Relaxed structures: NbSiC2

One point defect at a time was put into NbSiC2: Si vacancy; Nb vacancy; Cu interstitial. The perfect cell has 28 atoms. Its lattice was held, and the atoms relaxed.

A neutral Si vacancy in NbSiC2 (R3m), 28-atom cell, relaxed in PBE (Quantum ESPRESSO):
{"group": "R3", "cell": {"a": 8.483, "c": 16.703}, "sites": [["C", "3a", 0, 0, 0.0852], ["C", "3a", 0, 0, 0.5786], ["C", "9b", 0.0376, 0.2344, 0.7464], ["C", "9b", 0.05, 0.2461, 0.2302], ["C", "9b", 0.1078, 0.7258, 0.0673], ["C", "9b", 0.145, 0.7088, 0.5595], ["Nb", "3a", 0, 0, 0.9548], ["Nb", "9b", 0.0558, 0.2432, 0.6176], ["Nb", "9b", 0.143, 0.7148, 0.9499], ["Si", "9b", 0.0448, 0.2368, 0.1134], ["Si", "9b", 0.1394, 0.7052, 0.4445]]}

A neutral Nb vacancy in NbSiC2 (R3m), 28-atom cell, relaxed in PBE (Quantum ESPRESSO):
{"group": "R3", "cell": {"a": 8.483, "c": 16.703}, "sites": [["C", "3a", 0, 0, 0.3704], ["C", "3a", 0, 0, 0.8473], ["C", "9b", 0.0417, 0.2405, 0.5152], ["C", "9b", 0.0487, 0.2382, 0.0312], ["C", "9b", 0.1299, 0.7124, 0.8465], ["C", "9b", 0.1428, 0.7162, 0.3641], ["Nb", "9b", 0.0562, 0.2438, 0.9005], ["Nb", "9b", 0.1387, 0.7113, 0.2348], ["Si", "3a", 0, 0, 0.7311], ["Si", "9b", 0.0446, 0.2328, 0.3971], ["Si", "9b", 0.1431, 0.7142, 0.7328]]}

A neutral Cu interstitial in NbSiC2 (R3m), 28-atom cell, relaxed in PBE (Quantum ESPRESSO):
29
Lattice="4.8094 0.9256 5.5678 -3.2063 3.7023 5.5678 -1.6031 -4.6279 5.5678" pbc="T T T"
Si -0.011 -1.914 3.447
Si -1.539 0.941 3.554
Cu 1.658 -0.638 4.758
C 0.076 -1.745 5.44
C -1.612 0.98 5.456
C 1.643 0.945 5.88
Nb -1.509 -2.727 6.347
Nb -1.548 2.86 6.322
Nb -0.089 0.07 6.488
Nb 3.388 0.095 6.49
Si 0.069 -3.662 8.422
C -1.532 2.664 8.431
C -1.585 -2.765 8.543
C -3.15 -0.029 8.535
C 1.707 -2.743 8.552
C 0.067 -0.035 8.613
C 3.244 0.005 8.615
C 1.679 2.786 8.578
Si -1.555 -0.935 9.085
Si 0.146 1.798 9.063
Si 1.664 -0.939 9.161
C -1.529 -0.913 10.993
C -4.731 -0.836 10.987
C 0.043 1.969 11.033
C 1.645 -0.868 11.059
Nb -1.58 0.889 11.915
Nb 1.619 0.98 11.914
Nb 0.059 -1.789 11.998
Si 0.057 0.002 14.652
